Computed properties of Co7AgNi2 (P3m1)

Co7AgNi2 was modelled from Co7PdNi2 (P3m1; itself made from Co by substitution) by replacing Pd by Rh, then replacing Rh by Ag.

The geometry is from r2SCAN (VASP, 500 eV cutoff) under symmetry constraints. Values from PBEsol (VASP) and the machine-learned potential MACE-MPA-0 follow a separate relaxation.

Computing times, on virtual CPUs of a shared AMD EPYC server
Method | k-points | One run
r2SCAN (VASP) | 15×15×2 | not given
r2SCAN (GPAW) | 15×15×2 | 27 min on 8 CPUs
PBEsol (VASP) | 15×15×2 | not given
MACE-MPA-0 | n/a | under 1 s on 1 CPU
One run is the wall time to compute the 10-atom cell from scratch, at fixed geometry with those k-points, plus any analysis of its bands, orbitals and charges, which differs between methods.

r2SCAN tends to overstate a metal's moments. The density of states is a broadened average over interpolated bands, and can be 20% or more from the value at the Fermi level itself. The spins were started parallel, and another order may lie lower.

Formation energy (eV/atom): r2SCAN gives 0.112, PBEsol gives 0.116, MACE-MPA-0 gives 0.121
Spin moment per atom (μB): r2SCAN gives 1.43, PBEsol gives 1.26
Volume per atom (Å³): r2SCAN gives 11.42, PBEsol gives 11.06, MACE-MPA-0 gives 11.68
Bulk modulus (GPa): MACE-MPA-0 gives 173
Density of states at E_F (states/eV per atom): r2SCAN gives 0.68, PBEsol gives 0.86

It has no band gap in r2SCAN, and the states at the Fermi level are mainly Co d and Ni d.

At 0 K, MACE-MPA-0 finds no imaginary vibration at the zone centre. In r2SCAN it is unstable against its elements.

The crystal is trigonal (P3m1). Its primitive cell in POSCAR format:
Co7AgNi2
1.0
2.5297 0 0
-1.2649 2.1908 0
0 0 20.6068
Co Ni Ag
7 2 1
Direct
0.3333 0.6667 0.0527
0.3333 0.6667 0.2465
0.3333 0.6667 0.4407
0.6667 0.3333 0.5335
0.6667 0.3333 0.766
0.3333 0.6667 0.859
0.6667 0.3333 0.9589
0.6667 0.3333 0.15
0.6667 0.3333 0.343
0.3333 0.6667 0.6498